Computed properties of Zn4Sn2SiGeN8 (P1)

This crystal was derived from Zn2SnGeN4 (Pc; itself made from ZnGeN2 by substitution) by replacing 50% of the Ge by Si in an ordered pattern.

r2SCAN: meta-GGA DFT (VASP), gave the structure
HSE06@PBE: hybrid DFT (GPAW), at the r2SCAN geometry
PBE: plane-wave DFT (VASP), relaxed for itself

Computing times, on virtual CPUs of a shared server
Method | k-points | One run
r2SCAN (VASP) | 6×4×4 | not given
r2SCAN (GPAW) | 6×4×4 | 50 min on 8 CPUs
PBE (VASP) | 6×4×4 | not given
GLLB-SC (GPAW) | 6×4×4 | 2.8 min on 8 CPUs
HSE06@PBE (GPAW) | 3×2×2 | 5.5 min on 4 CPUs
One run is the wall time to compute the 16-atom cell from scratch, at fixed geometry with those k-points, plus any analysis of its bands, orbitals and charges, which differs between methods.

The crystal is triclinic, P1 (No. 1), with a = 5.297 Å, b = 5.604 Å, c = 6.529 Å, α = 89.9°, β = 89.9°, γ = 90.0°. Its sites are N (0.385, 0.179, 0.139), (0.886, 0.376, 0.876), (0.888, 0.816, 0.653), (0.384, 0.642, 0.376), (0.390, 0.173, 0.612), (0.330, 0.675, 0.874), (0.891, 0.818, 0.097), (0.852, 0.322, 0.374); Zn (0.000, 0.176, 0.121), (0.501, 0.821, 0.627), (0.499, 0.347, 0.873), (0.999, 0.659, 0.374); Si (0.999, 0.670, 0.875); Ge (0.501, 0.329, 0.375); Sn (0.500, 0.830, 0.121), (0.000, 0.167, 0.632).

Property | r2SCAN | HSE06@PBE | PBE
Band gap (eV) | 1.66 | 2.57 | 1.13
Formation energy (eV/atom) | −0.394 | n/a | −0.210
Volume per atom (Å³) | 12.11 | n/a | 12.48
Harmonic-mean electron mass (m_e) | 0.178 | n/a | 0.143
Harmonic-mean hole mass (m_e) | 0.52 | n/a | 0.42

In r2SCAN the gap is direct.

At 0 K, the machine-learned potential PET-OMAD-S+D3(BJ) finds no imaginary vibration in a supercell of 64 atoms.